Relaxed structures: MgCdZn2O4

In MgCdZn2O4, every Mg atom was replaced by Ca, Cu or Sn. Each began in the structure of MgCdZn2O4, and the atoms and the lattice relaxed within its symmetry.

MgCdZn2O4 (P3m1), relaxed in r2SCAN (VASP):
{"group": "P3m1", "cell": {"a": 3.317, "c": 10.844}, "sites": [["Cd", "1c", "2/3", "1/3", 0.0053], ["Mg", "1a", 0, 0, 0.7346], ["O", "1a", 0, 0, 0.4467], ["O", "1a", 0, 0, 0.9144], ["O", "1c", "2/3", "1/3", 0.21], ["O", "1c", "2/3", "1/3", 0.6827], ["Zn", "1a", 0, 0, 0.2651], ["Zn", "1c", "2/3", "1/3", 0.5017]]}

MgCdZn2O4 (P3m1), relaxed in LDA (CP2K):
{"group": "P3m1", "cell": {"a": 3.286, "c": 10.753}, "sites": [["Cd", "1c", "2/3", "1/3", 0.0067], ["Mg", "1a", 0, 0, 0.7346], ["O", "1a", 0, 0, 0.4461], ["O", "1a", 0, 0, 0.9162], ["O", "1c", "2/3", "1/3", 0.2106], ["O", "1c", "2/3", "1/3", 0.6812], ["Zn", "1a", 0, 0, 0.2646], ["Zn", "1c", "2/3", "1/3", 0.5007]]}

CaCdZn2O4 (P3m1), relaxed in PBEsol (VASP):
{"group": "P3m1", "cell": {"a": 3.444, "c": 11.077}, "sites": [["Ca", "1a", 0, 0, 0.7346], ["Cd", "1c", "2/3", "1/3", 0.0175], ["O", "1a", 0, 0, 0.4408], ["O", "1a", 0, 0, 0.9377], ["O", "1c", "2/3", "1/3", 0.2172], ["O", "1c", "2/3", "1/3", 0.6622], ["Zn", "1a", 0, 0, 0.2637], ["Zn", "1c", "2/3", "1/3", 0.4868]]}

CaCdZn2O4 (P3m1), relaxed in LDA (CP2K):
{"group": "P3m1", "cell": {"a": 3.404, "c": 11.012}, "sites": [["Ca", "1a", 0, 0, 0.7354], ["Cd", "1c", "2/3", "1/3", 0.0183], ["O", "1a", 0, 0, 0.4403], ["O", "1a", 0, 0, 0.9375], ["O", "1c", "2/3", "1/3", 0.2177], ["O", "1c", "2/3", "1/3", 0.661], ["Zn", "1a", 0, 0, 0.264], ["Zn", "1c", "2/3", "1/3", 0.4865]]}

CuCdZn2O4 (P3m1), spin-polarized, relaxed in r2SCAN (VASP):
{"group": "P3m1", "cell": {"a": 3.266, "c": 11.072}, "sites": [["Cd", "1c", "2/3", "1/3", 0.0088], ["Cu", "1a", 0, 0, 0.7388], ["O", "1a", 0, 0, 0.444], ["O", "1a", 0, 0, 0.9141], ["O", "1c", "2/3", "1/3", 0.2089], ["O", "1c", "2/3", "1/3", 0.6788], ["Zn", "1a", 0, 0, 0.266], ["Zn", "1c", "2/3", "1/3", 0.5013]]}

CuCdZn2O4 (P3m1), spin-polarized, relaxed in PBEsol (VASP) (doubtful):
{"group": "P3m1", "cell": {"a": 3.269, "c": 10.936}, "sites": [["Cd", "1c", "2/3", "1/3", 0.0066], ["Cu", "1a", 0, 0, 0.7352], ["O", "1a", 0, 0, 0.4459], ["O", "1a", 0, 0, 0.9128], ["O", "1c", "2/3", "1/3", 0.2089], ["O", "1c", "2/3", "1/3", 0.6837], ["Zn", "1a", 0, 0, 0.2649], ["Zn", "1c", "2/3", "1/3", 0.5027]]}

SnCdZn2O4 (P3m1), unstable to distortion according to a learned potential, relaxed in r2SCAN (VASP):
{"group": "P3m1", "cell": {"a": 3.373, "c": 11.756}, "sites": [["Cd", "1c", "2/3", "1/3", 0.0285], ["O", "1a", 0, 0, 0.4332], ["O", "1a", 0, 0, 0.9506], ["O", "1c", "2/3", "1/3", 0.2204], ["O", "1c", "2/3", "1/3", 0.6452], ["Sn", "1a", 0, 0, 0.7452], ["Zn", "1a", 0, 0, 0.2632], ["Zn", "1c", "2/3", "1/3", 0.4745]]}

SnCdZn2O4 (P3m1), unstable to distortion according to a learned potential, relaxed in PBEsol (VASP):
{"group": "P3m1", "cell": {"a": 3.366, "c": 11.68}, "sites": [["Cd", "1c", "2/3", "1/3", 0.0275], ["O", "1a", 0, 0, 0.4333], ["O", "1a", 0, 0, 0.9474], ["O", "1c", "2/3", "1/3", 0.2183], ["O", "1c", "2/3", "1/3", 0.6477], ["Sn", "1a", 0, 0, 0.7479], ["Zn", "1a", 0, 0, 0.2623], ["Zn", "1c", "2/3", "1/3", 0.4762]]}

SnCdZn2O4 (P3m1), unstable to distortion according to a learned potential, relaxed in LDA (CP2K):
{"group": "P3m1", "cell": {"a": 3.326, "c": 11.622}, "sites": [["Cd", "1c", "2/3", "1/3", 0.0284], ["O", "1a", 0, 0, 0.4329], ["O", "1a", 0, 0, 0.9475], ["O", "1c", "2/3", "1/3", 0.2188], ["O", "1c", "2/3", "1/3", 0.6462], ["Sn", "1a", 0, 0, 0.7479], ["Zn", "1a", 0, 0, 0.2628], ["Zn", "1c", "2/3", "1/3", 0.4761]]}
